Relaxed structures: BaPtPdIn2

Films of BaPtPdIn2 with (100) faces were cut to different thicknesses. Each has the bulk's composition, and bare surfaces. Indices refer to the conventional cell of the ordered crystal (P4/nmm). The in-plane lattice was held at the bulk's, and all atoms relaxed.

BaPtPdIn2 (P4/nmm), relaxed in PBEsol:
{"group": "P4/nmm", "origin": 2, "cell": {"a": 4.729, "c": 10.681}, "sites": [["Ba", "2c", 0.25, 0.25, 0.7599], ["In", "2b", 0.25, 0.75, 0.5], ["In", "2c", 0.25, 0.25, 0.1182], ["Pd", "2a", 0.25, 0.75, 0], ["Pt", "2c", 0.25, 0.25, 0.3702]]}

The (100) surface of BaPtPdIn2 (P4/nmm), 4.7 Å film, relaxed in r2SCAN:
10
Lattice="4.7957 0 0 0 10.6837 0 0 0 15.3643" pbc="T T F"
In 2.398 4.274 5.998
Ba 0 7.562 6.12
In 0 1.762 6.823
Pd 2.398 0.664 7.283
Pt 0 4.408 7.422
Pt 2.398 6.276 7.942
Pd 0 10.02 8.082
In 2.398 8.921 8.542
Ba 2.398 3.122 9.245
In 0 6.41 9.366

The (100) surface of BaPtPdIn2 (P4/nmm), 4.7 Å film, relaxed in PBEsol:
10
Lattice="4.7286 0 0 0 10.6813 0 0 0 15.3643" pbc="T T F"
In 2.364 4.139 6.031
Ba 0 7.484 6.096
In 0 1.8 6.909
Pd 2.364 0.708 7.371
Pt 0 4.455 7.468
Pt 2.364 6.226 7.896
Pd 0 9.973 7.993
In 2.364 8.881 8.455
Ba 2.364 3.197 9.269
In 0 6.543 9.333

The (100) surface of BaPtPdIn2 (P4/nmm), 7.1 Å film, relaxed in r2SCAN:
15
Lattice="4.7957 0 0 0 10.6837 0 0 0 17.7286" pbc="T T F"
In 0 1.273 6.243
In 2.398 5.173 6.514
Ba 0 8.181 6.541
Pd 2.398 0.162 6.704
Pt 0 3.914 6.659
Ba 2.398 2.492 8.864
In 0 5.405 8.864
Pt 2.398 6.725 8.864
In 2.398 9.389 8.864
Pd 0 10.679 8.864
Pd 2.398 0.162 11.025
Pt 0 3.914 11.07
In 2.398 5.173 11.215
Ba 0 8.181 11.188
In 0 1.273 11.486

The (100) surface of BaPtPdIn2 (P4/nmm), 7.1 Å film, relaxed in PBEsol:
15
Lattice="4.7286 0 0 0 10.6813 0 0 0 17.7286" pbc="T T F"
In 0 1.276 6.269
In 2.364 5.168 6.544
Ba 0 8.18 6.617
Pd 2.364 0.17 6.746
Pt 0 3.899 6.672
Pd 0 0.003 8.864
Ba 2.364 2.497 8.864
In 0 5.396 8.864
Pt 2.364 6.738 8.864
In 2.364 9.377 8.864
Pd 2.364 0.17 10.983
Pt 0 3.899 11.057
Ba 0 8.18 11.111
In 2.364 5.168 11.184
In 0 1.276 11.46

The (100) surface of BaPtPdIn2 (P4/nmm), 9.5 Å film, relaxed in r2SCAN:
20
Lattice="4.7957 0 0 0 10.6837 0 0 0 20.0929" pbc="T T F"
In 0 1.443 6.119
In 2.398 5.291 6.491
Ba 0 8.219 6.632
Pd 2.398 0.273 6.742
Pt 0 4.051 6.679
Pd 0 0.063 8.481
Ba 2.398 2.582 8.802
Pt 2.398 6.826 8.823
In 0 5.428 8.975
In 2.398 9.567 9.045
In 0 1.117 11.048
In 2.398 5.256 11.118
Pt 0 3.857 11.27
Ba 0 8.101 11.291
Pd 2.398 10.621 11.612
Pt 2.398 6.633 13.414
Pd 0 10.411 13.351
Ba 2.398 2.465 13.461
In 0 5.393 13.602
In 2.398 9.241 13.974

The (100) surface of BaPtPdIn2 (P4/nmm), 9.5 Å film, relaxed in PBEsol:
20
Lattice="4.7286 0 0 0 10.6813 0 0 0 20.0929" pbc="T T F"
In 0 1.467 6.125
In 2.364 5.317 6.536
Pt 0 4.056 6.696
Ba 0 8.226 6.726
Pd 2.364 0.275 6.78
Pd 0 0.08 8.449
Ba 2.364 2.594 8.79
Pt 2.364 6.864 8.846
In 0 5.427 8.988
In 2.364 9.593 9.096
In 0 1.089 10.997
In 2.364 5.255 11.105
Pt 0 3.817 11.247
Ba 0 8.087 11.303
Pd 2.364 10.601 11.644
Pd 0 10.406 13.313
Ba 2.364 2.455 13.367
Pt 2.364 6.625 13.397
In 0 5.364 13.557
In 2.364 9.215 13.968
